Relaxed structures: CsCr5S8

In CsCr5S8, one S atom in 16 (site 1 of 4) was replaced by Cl or Se. All runs used one cell of 28 atoms, in which the atoms and the lattice relaxed.

CsCr5S8 (C2/m), spin-polarized, not the ground state, relaxed in r2SCAN:
{"group": "C2/m", "cell": {"a": 18.085, "b": 3.515, "c": 8.86, "beta": 105.02}, "sites": [["Cr", "2d", 0, 0.5, 0.5], ["Cr", "4i", 0.1597, 0, 0.4784], ["Cr", "4i", 0.205, 0, 0.8349], ["Cs", "2a", 0, 0, 0], ["S", "4i", 0.0769, 0, 0.6479], ["S", "4i", 0.0878, 0.5, 0.3369], ["S", "4i", 0.173, 0.5, 0.9849], ["S", "4i", 0.2388, 0.5, 0.657]]}

CsCr5S8 (C2/m), spin-polarized, not the ground state, relaxed in PBEsol:
{"group": "C2/m", "cell": {"a": 17.793, "b": 3.467, "c": 8.649, "beta": 104.85}, "sites": [["Cr", "2d", 0, 0.5, 0.5], ["Cr", "4i", 0.1599, 0, 0.4777], ["Cr", "4i", 0.2042, 0, 0.8341], ["Cs", "2a", 0, 0, 0], ["S", "4i", 0.0764, 0, 0.6496], ["S", "4i", 0.0883, 0.5, 0.3357], ["S", "4i", 0.1729, 0.5, 0.9866], ["S", "4i", 0.2387, 0.5, 0.6579]]}

CsCr5S8 (C2/m), spin-polarized, not the ground state, relaxed in r2SCAN+rVV10:
{"group": "C2/m", "cell": {"a": 17.986, "b": 3.501, "c": 8.774, "beta": 104.7}, "sites": [["Cr", "2d", 0, 0.5, 0.5], ["Cr", "4i", 0.1597, 0, 0.478], ["Cr", "4i", 0.2046, 0, 0.8355], ["Cs", "2a", 0, 0, 0], ["S", "4i", 0.0764, 0, 0.6496], ["S", "4i", 0.0881, 0.5, 0.3351], ["S", "4i", 0.1724, 0.5, 0.9874], ["S", "4i", 0.2385, 0.5, 0.6576]]}

Cl substituting for S (site 1 of 4) in CsCr5S8 (C2/m), 1 in 16, spin-polarized, not the ground state, relaxed in r2SCAN:
28
Lattice="0.0002 7.0426 -0.0001 2.2027 0.0001 -8.5843 -9.0768 -1.7608 -0.0328" pbc="T T T"
Cs 2.163 0.003 -8.546
S -0.971 1.767 -8.484
S -0.928 5.279 -8.431
Cr -1.877 0.015 -7.184
Cr -1.903 3.509 -7.185
S -6.005 -0.009 -5.705
S -6.005 3.529 -5.706
S 0.031 0.002 -5.595
S -2.884 1.761 -5.642
S 0.038 3.519 -5.614
S -2.879 5.281 -5.642
Cr -5.045 1.76 -4.489
Cr -4.98 5.281 -4.511
Cr 1.059 1.791 -4.342
Cr 1.057 5.25 -4.349
Cr -1.851 0.004 -4.124
Cr -1.851 3.518 -4.137
S -4 -0.016 -2.969
S -6.935 1.761 -3.039
S -4 3.536 -2.971
S -0.87 1.761 -2.916
Cl -6.948 5.279 -2.945
S -0.865 5.281 -2.92
Cr -4.996 1.761 -1.438
Cr -4.885 5.28 -1.378
S -5.905 3.533 -0.155
S -5.885 -0.011 -0.139
Cs -9.038 1.76 -0.05

Cl substituting for S (site 1 of 4) in CsCr5S8 (C2/m), 1 in 16, spin-polarized, not the ground state, relaxed in PBEsol:
28
Lattice="0.0003 6.899 0.0008 2.1628 -0.0009 -8.3655 -8.8753 -1.7251 -0.0226" pbc="T T T"
Cs 2.109 0.001 -8.322
S -0.935 1.726 -8.277
S -0.907 5.171 -8.226
Cr -1.828 0.014 -6.978
Cr -1.839 3.432 -6.982
S -5.847 -0.005 -5.567
S -5.846 3.452 -5.569
S 0.054 0.002 -5.474
S -2.828 1.729 -5.511
S 0.06 3.446 -5.467
S -2.822 5.169 -5.512
Cr -4.918 1.724 -4.351
Cr -4.855 5.173 -4.384
Cr 1.057 1.752 -4.234
Cr 1.055 5.145 -4.239
Cr -1.801 0.002 -4.032
Cr -1.815 3.447 -4.039
S -3.889 -0.02 -2.866
S -6.792 1.725 -2.94
S -3.892 3.468 -2.863
Cl -6.823 5.173 -2.853
S -0.851 1.727 -2.83
S -0.847 5.172 -2.831
Cr -4.9 1.724 -1.412
Cr -4.795 5.175 -1.355
S -5.779 -0.008 -0.12
S -5.778 3.457 -0.123
Cs -8.847 1.724 -0.039

Cl substituting for S (site 1 of 4) in CsCr5S8 (C2/m), 1 in 16, spin-polarized, not the ground state, relaxed in r2SCAN+rVV10:
28
Lattice="0.0001 7.0099 0.0001 2.1702 0 -8.5118 -9.0265 -1.7526 -0.054" pbc="T T T"
Cs 2.138 0.003 -8.476
S -0.968 1.758 -8.439
S -0.928 5.255 -8.389
Cr -1.875 0.014 -7.137
Cr -1.897 3.494 -7.139
S -5.98 -0.008 -5.692
S -5.98 3.512 -5.693
S 0.031 0.002 -5.564
S -2.877 1.753 -5.609
S 0.038 3.502 -5.582
S -2.869 5.257 -5.612
Cr -5.028 1.752 -4.469
Cr -4.966 5.257 -4.492
Cr 1.046 1.781 -4.303
Cr 1.044 5.227 -4.31
Cr -1.849 0.003 -4.093
Cr -1.85 3.501 -4.105
S -3.99 -0.015 -2.95
S -6.916 1.753 -3.014
S -3.99 3.519 -2.952
S -0.879 1.752 -2.878
Cl -6.932 5.255 -2.923
S -0.874 5.257 -2.881
Cr -4.979 1.753 -1.434
Cr -4.875 5.256 -1.377
S -5.871 -0.011 -0.133
Cs -8.993 1.752 -0.071
S -5.889 3.516 -0.147

Se substituting for S (site 1 of 4) in CsCr5S8 (C2/m), 1 in 16, spin-polarized, not the ground state, relaxed in r2SCAN:
28
Lattice="0.0001 7.045 -0.0002 2.2238 0.0003 -8.5648 -9.092 -1.7614 -0.0144" pbc="T T T"
Cs 2.176 0.002 -8.521
S -0.956 1.763 -8.461
S -0.925 5.282 -8.43
Cr -1.855 0.005 -7.156
Cr -1.863 3.518 -7.161
S -6.013 -0.001 -5.682
S -6.012 3.524 -5.682
S 0.042 0.003 -5.556
S -2.876 1.759 -5.637
S 0.032 3.52 -5.584
S -2.871 5.286 -5.64
Cr -5.031 1.761 -4.48
Cr -5.013 5.284 -4.482
Cr 1.086 1.79 -4.31
Cr 1.086 5.256 -4.312
Cr -1.846 0.002 -4.107
Cr -1.853 3.521 -4.115
S -3.991 -0.002 -2.953
S -6.923 1.762 -3.04
S -3.992 3.525 -2.955
S -0.873 1.77 -2.906
Se -6.98 5.283 -2.923
S -0.873 5.275 -2.908
Cr -4.99 1.761 -1.421
Cr -4.936 5.284 -1.393
S -5.88 -0.002 -0.119
S -5.885 3.524 -0.123
Cs -9.046 1.761 -0.037

Se substituting for S (site 1 of 4) in CsCr5S8 (C2/m), 1 in 16, spin-polarized, not the ground state, relaxed in PBEsol:
28
Lattice="0.0002 6.945 -0.0003 2.1684 0.0004 -8.3704 -8.9435 -1.7365 -0.0344" pbc="T T T"
Cs 2.101 0.003 -8.314
S -0.959 1.739 -8.291
S -0.922 5.206 -8.253
Cr -1.831 0.005 -6.995
Cr -1.841 3.467 -7
S -5.913 -0.002 -5.578
S -5.912 3.475 -5.579
S -2.841 1.734 -5.525
S 0.031 3.47 -5.479
S -2.838 5.211 -5.526
S 0.041 0.003 -5.449
Cr -4.952 1.736 -4.395
Cr -4.937 5.209 -4.395
Cr 1.062 1.765 -4.221
Cr 1.063 5.18 -4.224
Cr -1.828 0.002 -4.017
Cr -1.833 3.471 -4.025
S -6.826 1.737 -2.976
S -3.931 -0.003 -2.889
S -3.932 3.476 -2.891
S -0.871 1.744 -2.835
Se -6.896 5.208 -2.843
S -0.87 5.202 -2.838
Cr -4.929 1.736 -1.411
Cr -4.861 5.209 -1.381
S -5.791 -0.004 -0.12
Cs -8.891 1.737 -0.061
S -5.797 3.476 -0.124

Se substituting for S (site 1 of 4) in CsCr5S8 (C2/m), 1 in 16, spin-polarized, not the ground state, relaxed in r2SCAN+rVV10:
28
Lattice="0.0001 7.0143 -0.0002 2.1865 0.0003 -8.4954 -9.04 -1.7537 -0.0404" pbc="T T T"
Cs 2.141 0.002 -8.449
S -0.96 1.756 -8.421
S -0.928 5.258 -8.39
Cr -1.858 0.004 -7.113
Cr -1.866 3.503 -7.118
S -5.986 -0.001 -5.673
S -5.985 3.508 -5.674
S -2.871 1.752 -5.608
S 0.03 3.505 -5.56
S -2.866 5.263 -5.611
S 0.039 0.003 -5.531
Cr -5.015 1.753 -4.464
Cr -4.998 5.261 -4.466
Cr 1.069 1.782 -4.276
Cr 1.069 5.233 -4.278
Cr -1.846 0.002 -4.079
Cr -1.852 3.506 -4.088
S -6.904 1.754 -3.022
S -3.98 -0.002 -2.938
S -0.883 1.762 -2.871
S -3.982 3.509 -2.94
Se -6.962 5.26 -2.906
S -0.883 5.253 -2.872
Cr -4.976 1.753 -1.422
Cr -4.919 5.261 -1.393
S -5.864 -0.003 -0.117
Cs -9 1.753 -0.063
S -5.869 3.509 -0.12
